Relaxed structures: SnGe3Si2N8

One point defect at a time was put into SnGe3Si2N8: Si vacancy (site 1 of 2); Ge vacancy (site 3 of 3). The perfect cell has 28 atoms. Its lattice was held, and the atoms relaxed.

SnGe3Si2N8 (Pm), relaxed in PBE (GPAW):
{"group": "Pm", "cell": {"a": 8.042, "b": 3.109, "c": 8.153, "beta": 119.44}, "sites": [["Ge", "1a", 0.8333, 0, 0.2508], ["Ge", "1b", 0.1603, 0.5, 0.7673], ["Ge", "1b", 0.2334, 0.5, 0.4032], ["N", "1a", 0.0105, 0, 0.7], ["N", "1a", 0.2938, 0, 0.3136], ["N", "1a", 0.6521, 0, 0.3283], ["N", "1a", 0.722, 0, 0.9954], ["N", "1b", 0.3213, 0.5, 0.662], ["N", "1b", 0.3376, 0.5, 0.0364], ["N", "1b", 0.6926, 0.5, 0.6332], ["N", "1b", 0.9757, 0.5, 0.3322], ["Si", "1a", 0.4041, 0, 0.1715], ["Si", "1a", 0.7575, 0, 0.5752], ["Sn", "1b", 0.6059, 0.5, 0.8308]]}

A neutral Si vacancy (site 1 of 2) in SnGe3Si2N8 (Pm), 28-atom cell, spin-polarized, relaxed in PBE (GPAW):
27
Lattice="0 -6.2185 0 8.1523 0 0.0717 -4.0139 3.1093 6.9692" pbc="T T T"
N 5.348 -3.11 0.283
N 5.348 0 0.283
Ge 5.312 -4.664 1.293
Ge 5.469 -1.555 1.27
Si 2.534 -1.555 1.596
N 1.8 -3.08 1.946
N 1.8 -0.029 1.946
N -1.144 -4.664 1.995
N -1.204 -1.555 2.239
N 4.054 -1.555 2.486
N 4.019 -4.664 2.609
Sn -0.084 -3.129 2.663
Sn -0.084 0.02 2.663
Si 4.318 -1.555 4.24
Si 4.307 1.555 4.32
N 0.067 -3.165 4.696
N 5.119 -3.103 4.735
N 5.119 -0.006 4.735
N 0.067 0.056 4.696
N 2.711 -1.555 4.979
N 2.746 1.555 5.116
Ge 1.769 -3.108 5.453
Ge 1.769 -0.001 5.453
Ge -1.479 -3.091 5.785
Ge -1.479 -0.019 5.785
N -1.284 -1.555 6.783
N -1.469 1.555 6.802

A neutral Ge vacancy (site 3 of 3) in SnGe3Si2N8 (Pm), 28-atom cell, spin-polarized, relaxed in PBE (GPAW):
27
Lattice="0 -6.2185 0 8.1523 0 0.0717 -4.0139 3.1093 6.9692" pbc="T T T"
N 5.23 -3.122 0.242
N 5.23 0.013 0.242
Ge 5.45 -1.555 1.223
Si 2.55 -4.664 1.658
Si 2.51 -1.555 1.714
N -1.024 -1.555 1.868
N 6.74 -4.664 2.045
N 1.769 -3.12 2.107
N 1.769 0.01 2.107
N 4.088 -1.555 2.513
N 4.045 -4.664 2.569
Sn -0.237 -3.182 2.672
Sn -0.237 0.073 2.672
Si 4.374 -1.555 4.258
Si 4.41 1.555 4.268
N 0.068 -3.087 4.707
N 5.216 -3.104 4.726
N 0.068 -0.022 4.707
N 5.216 -0.005 4.726
N 2.779 -1.555 5.015
N 2.803 1.555 5.017
Ge 1.811 -3.107 5.448
Ge 1.811 -0.002 5.448
Ge -1.422 -3.102 5.849
Ge -1.422 -0.008 5.849
N -1.53 -1.555 6.877
N -1.415 1.555 6.903
